Relaxed structures: Fe4CoPt2Ni

The amount of Ag in Fe4CoPt2Ni was varied, by putting it in place of one Pt atom (next to 8 Fe, 2 Ni and 2 Pt) in cells of 32 and 16 atoms. In each cell the atoms and the lattice relaxed.

Ag substituting for Pt (next to 8 Fe, 2 Ni and 2 Pt) in Fe4CoPt2Ni (Cm), 12.5% Ag, spin-polarized, relaxed in PBEsol:
32
Lattice="0 -7.3812 0 8.1168 0 0.0036 -3.2614 -3.6906 6.5076" pbc="T T T"
Ag 5.63 -7.381 0.87
Pt 1.575 -5.537 0.874
Pt 5.643 -3.691 0.887
Pt 1.575 -1.844 0.874
Fe 3.198 -7.381 1.782
Fe -0.825 -5.52 1.769
Fe 3.22 -3.691 1.759
Fe -0.825 -1.861 1.769
Ni 0.735 -7.381 2.462
Ni 4.816 -5.526 2.484
Ni 0.761 -3.691 2.468
Ni 4.816 -1.855 2.484
Fe 2.412 -9.222 3.259
Fe -1.638 -7.381 3.284
Fe 2.412 -5.54 3.259
Fe -1.634 -3.691 3.277
Co 0.036 -9.226 4.019
Co 4.102 -7.381 4.013
Co 0.036 -5.537 4.019
Co 4.088 -3.691 4.02
Fe 1.641 -3.691 4.731
Fe 5.703 -9.241 4.774
Fe 1.628 -7.381 4.755
Fe 5.703 -5.522 4.774
Pt 3.276 -9.223 5.646
Pt -0.79 -7.381 5.648
Pt 3.276 -5.54 5.646
Pt -0.74 -3.691 5.665
Fe 0.796 -9.191 6.483
Fe 4.86 -7.381 6.493
Fe 0.796 -5.571 6.483
Fe -3.235 -3.691 6.46

Ag substituting for Pt (next to 8 Fe, 2 Ni and 2 Pt) in Fe4CoPt2Ni (Cm), 25% Ag, spin-polarized, relaxed in PBEsol:
16
Lattice="4.0694 -1.8469 0.0109 0.8138 1.8468 6.508 -4.0685 -5.5388 -0.0115" pbc="T T T"
Ag -2.493 -3.69 0.864
Pt 1.588 -1.849 0.881
Fe -0.85 -5.56 1.791
Fe -0.829 -1.827 1.76
Ni 0.738 -3.683 2.461
Ni 0.762 -0.009 2.485
Fe -1.625 -3.688 3.287
Fe 2.417 -1.853 3.269
Co 0.052 -5.543 4.008
Co 0.041 -1.843 4.02
Fe 1.657 -3.706 4.735
Fe 1.663 0.016 4.768
Pt 3.293 -1.844 5.642
Pt -0.731 -3.695 5.668
Fe 0.826 -1.81 6.447
Fe 0.821 1.81 6.478
